Computed properties of TiMoCo6Al4 (I4/mmm)

This crystal was derived from MoCo3Al2 (P4/mmm) by replacing 50% of the Mo by Ti in an ordered pattern.

How was it computed?
r2SCAN: meta-GGA DFT (VASP), gave the structure
PBEsol: plane-wave DFT (VASP), relaxed for itself
PET-OMat-S: machine-learned potential, relaxed for itself
BEEF-vdW: plane-wave DFT (VASP), at the r2SCAN geometry

Computing times, on virtual CPUs of a shared Intel Xeon server
Method | k-points | One run
r2SCAN (VASP) | 9×9×9 | 2.6 min on 12 CPUs
PBEsol (VASP) | 9×9×9 | 1.7 min on 4 CPUs
BEEF-vdW (VASP) | 9×9×9 | 5.6 min on 1 CPU
PET-OMat-S | n/a | under 1 s on 1 CPU
One run is the wall time to compute the 12-atom cell from scratch, at fixed geometry with those k-points, plus any analysis of its bands, orbitals and charges, which differs between methods.

The properties listed below are for a state with no moment on Co. BEEF-vdW is a GGA with nonlocal correlation for dispersion forces, fitted with surface chemistry in mind. The density of states is a broadened average over interpolated bands, and can be 20% or more from the value at the Fermi level itself.

Where are the atoms?
data_TiMoCo6Al4
_symmetry_space_group_name_H-M 'I4/mmm'
_symmetry_Int_Tables_number 139
_cell_length_a 3.892
_cell_length_b 3.892
_cell_length_c 18.606
_cell_angle_alpha 90
_cell_angle_beta 90
_cell_angle_gamma 90
loop_
_atom_site_label
_atom_site_fract_x
_atom_site_fract_y
_atom_site_fract_z
Al1 0 0 0.1712
Al2 0 0 0.3285
Co1 0 0.5 0.25
Co2 0 0.5 0.0931
Ti1 0 0 0
Mo1 0 0 0.5

What does the calculation predict?
Method | Formation energy (eV/atom) | Volume per atom (Å³) | Bulk modulus (GPa) | Density of states within 0.4 eV of E_F (states/eV per atom)
r2SCAN | −0.375 | 11.75 | n/a | 0.59
PBEsol | −0.467 | 11.68 | n/a | 0.68
PET-OMat-S | −0.447 | 12.08 | 183 | n/a
BEEF-vdW | n/a | n/a | n/a | 0.67

It has no band gap in r2SCAN. The force field EAM has no result, as it relaxes the crystal to another structure.

What is known of its stability?
At 0 K, PET-OMat-S finds no imaginary vibration in a supercell of 48 atoms. Its r2SCAN energy of mixing from MoCo3Al2 and TiCo3Al2 in the P4/mmm structure is +48 meV/atom.